Magnetic moments of Hf5Mn2Bi (I4/mcm)

The starting structure is that of Tm5Ni2Sb (I4/mcm), with Ni replaced by Mn, Sb replaced by Bi, and Tm replaced by Hf.

VASP relaxed the atoms and the lattice in PBE, with PBE PAW potentials (Mn_pv, Hf_pv, Bi), a 520 eV cutoff, Gaussian smearing of 0.1 eV and 5×5×5 k-points along the computed cell's own vectors. The spins are collinear and spin–orbit coupling is left out, so no moment has an orbital part. An atom's moment is the part within a sphere round it, so the atoms' moments needn't add up to the cell's. In a test, such moments on V to Ni lay typically 0.2 to 0.4 μB from measured ordered moments. In a test, a search of spin orders like the one below ended with antiparallel spins for three in four known antiferromagnets, and with parallel ones for seven in eight ferromagnets.

Computing times, on virtual CPUs of a shared server
Method | k-points | Work | Runs | Total CPU time
PBE (VASP) | 5×5×5 | 1 cell of 16 atoms, relaxed | 5 | 4.1 h
A total includes any relaxation, mostly from another method's geometry, and further runs for band edges, spin states, other properties or references, whose cells and meshes can differ.

A machine-learned potential finds that the relaxed structure, once disturbed, distorts and gains about 6 meV per atom or more. The PBE formation energy is against the pure elements, each relaxed by the same method, and has no fitted corrections. In a test on known compounds, such values lay typically 0.05 eV per atom from measured enthalpies, and over 0.18 in one case of ten. It doesn't show whether the crystal is stable against other compounds.

The crystal is tetragonal (I4/mcm). Its 16-atom cell in JSON:
{"lattice_angstrom": [[-3.455, 3.455, 6.8445], [3.455, -3.455, 6.8445], [3.455, 3.455, -6.8445]], "species": ["Mn", "Mn", "Mn", "Mn", "Hf", "Hf", "Hf", "Hf", "Hf", "Hf", "Hf", "Hf", "Hf", "Hf", "Bi", "Bi"], "fractional": [[0.1454, 0.6454, 0.7908], [0.8546, 0.3546, 0.2092], [0.6454, 0.8546, 0.5], [0.3546, 0.1454, 0.5], [0.0, 0.0, 0.0], [0.5, 0.5, 0.0], [0.7849, 0.2849, 0.8093], [0.2151, 0.7151, 0.1907], [0.4757, 0.9757, 0.1907], [0.2849, 0.4757, 0.5], [0.0243, 0.2151, 0.5], [0.5243, 0.0243, 0.8093], [0.7151, 0.5243, 0.5], [0.9757, 0.7849, 0.5], [0.25, 0.25, 0.0], [0.75, 0.75, 0.0]]}

Spin moments in μB, in the same order of atoms:
PBE: 0.88 0.88 0.88 0.88 −0.16 −0.16 −0.10 −0.10 −0.10 −0.10 −0.10 −0.10 −0.10 −0.10 0.01 0.01

Net spin moment of the 16-atom cell: PBE gives 2.16 μB
Formation energy: PBE gives −0.080 eV/atom
Volume: PBE gives 20.43 Å³ per atom

In PBE the state given has parallel spins, and no gap or one of under 0.1 eV. Its spins started with sizes of 4 μB on Mn. The crystal was first relaxed from a start with parallel spins, and two other patterns of signs were then tried at that geometry. The first state is the one given. The nearest other had antiparallel spins that cancel, and lay 20 meV per atom of Mn above it. An order that wasn't tried may lie lower. The relaxation kept the symmetry of the atoms and their starting spins. Any distortions of under 0.02 Å were then averaged out.